Relaxed structures: MgZnO2

One point defect at a time was put into MgZnO2: O vacancy (site 2 of 6); O vacancy (site 3 of 6); Mg vacancy (site 2 of 3). The perfect cell has 36 atoms. Its lattice was held, and the atoms relaxed.

A neutral O vacancy (site 2 of 6) in MgZnO2 (Cm), 36-atom cell, relaxed in PBEsol (VASP):
35
Lattice="1.8799 0 -7.3859 -5.8823 4.9032 -0.0431 5.8823 4.9032 0.0431" pbc="T T T"
Zn -0.81 4.895 -6.952
Zn 5.064 3.269 -6.948
Zn 5.072 6.546 -6.909
Zn 2.318 1.657 -6.553
Zn 2.318 4.881 -6.553
Zn 2.336 8.172 -6.576
O -3.636 4.904 -5.517
O 2.247 6.537 -5.474
O 2.213 3.269 -5.435
O -0.488 8.172 -5.05
O -0.465 1.671 -5.023
O -0.465 4.866 -5.023
Zn 6.375 4.918 -4.492
Zn 0.493 6.523 -4.535
Zn 0.551 3.269 -4.233
Mg 3.642 3.269 -4.086
Mg -2.231 4.898 -4.135
Mg 3.652 6.543 -4.092
O -2.374 3.269 -3.032
O 3.544 4.907 -2.983
O -2.338 6.534 -3.026
O -5.059 4.902 -2.621
O 0.823 6.539 -2.578
Mg 1.802 1.61 -2.07
Mg 1.802 4.928 -2.07
Mg 1.773 8.172 -2.056
Mg -0.927 6.536 -1.653
Mg -1.011 3.269 -1.642
Mg 4.955 4.904 -1.609
O -0.95 1.641 -0.578
O -0.95 4.896 -0.578
O -0.955 8.172 -0.571
O -3.655 3.269 -0.176
O -3.674 6.535 -0.176
O 2.209 4.906 -0.133

A neutral O vacancy (site 3 of 6) in MgZnO2 (Cm), 36-atom cell, relaxed in PBEsol (VASP):
35
Lattice="1.8799 0 -7.3859 -5.8823 4.9032 -0.0431 5.8823 4.9032 0.0431" pbc="T T T"
Zn -0.85 4.911 -6.99
Zn 5.047 3.269 -6.927
Zn 5.033 6.53 -6.947
Zn 2.263 1.832 -6.459
Zn 2.263 4.706 -6.459
Zn 2.315 8.172 -6.546
O -3.642 4.959 -5.522
O 2.241 6.481 -5.479
O -0.467 1.665 -5.052
O -0.467 4.873 -5.052
O -0.504 8.172 -5.023
Zn 0.693 3.269 -4.687
Zn 6.381 4.922 -4.477
Zn 0.499 6.519 -4.52
Mg -2.227 4.9 -4.135
Mg 3.656 6.541 -4.092
Mg 3.661 3.269 -4.017
O -2.344 3.269 -3.035
O 3.553 4.913 -2.958
O -2.33 6.527 -3.001
O 0.87 3.269 -2.664
O -5.049 4.903 -2.61
O 0.833 6.537 -2.567
Mg 1.803 8.172 -2.056
Mg 1.791 1.635 -2.038
Mg 1.791 4.903 -2.038
Mg -0.899 3.269 -1.698
Mg 4.976 4.915 -1.575
Mg -0.906 6.526 -1.618
O -0.958 1.662 -0.551
O -0.958 4.876 -0.551
O -0.979 8.172 -0.545
O -3.695 3.269 -0.159
O 2.146 4.884 -0.078
O -3.736 6.557 -0.121

A neutral Mg vacancy (site 2 of 3) in MgZnO2 (Cm), 36-atom cell, spin-polarized, relaxed in PBEsol (VASP):
35
Lattice="1.8799 0 -7.3859 -5.8823 4.9032 -0.0431 5.8823 4.9032 0.0431" pbc="T T T"
Zn 5.082 3.309 -6.969
Zn -0.826 4.903 -6.958
Zn 5.082 6.498 -6.969
Zn 2.33 1.628 -6.563
Zn 2.33 8.178 -6.563
Zn 2.287 4.903 -6.542
O 2.228 3.261 -5.453
O -3.632 4.903 -5.523
O 2.228 6.546 -5.453
O -0.481 1.639 -5.064
O -0.481 8.167 -5.064
O -0.532 4.903 -5.011
Zn 0.483 3.275 -4.499
Zn 6.35 4.903 -4.483
Zn 0.483 6.531 -4.499
Mg 3.669 3.254 -4.077
Mg -2.313 4.903 -4.055
Mg 3.669 6.553 -4.077
O 3.377 4.903 -3.165
O -2.324 3.246 -3.003
O -2.324 6.56 -3.003
O -4.758 4.903 -2.793
O 0.826 3.274 -2.557
O 0.826 6.533 -2.557
Mg 1.796 1.655 -2.036
Mg 1.815 4.903 -2.045
Mg 1.796 8.152 -2.036
Mg -0.918 3.266 -1.656
Mg -0.918 6.541 -1.656
O -0.978 4.903 -0.546
O -0.959 1.767 -0.436
O -0.959 8.039 -0.436
O -3.674 3.258 -0.134
O 2.171 4.903 -0.083
O -3.674 6.548 -0.134
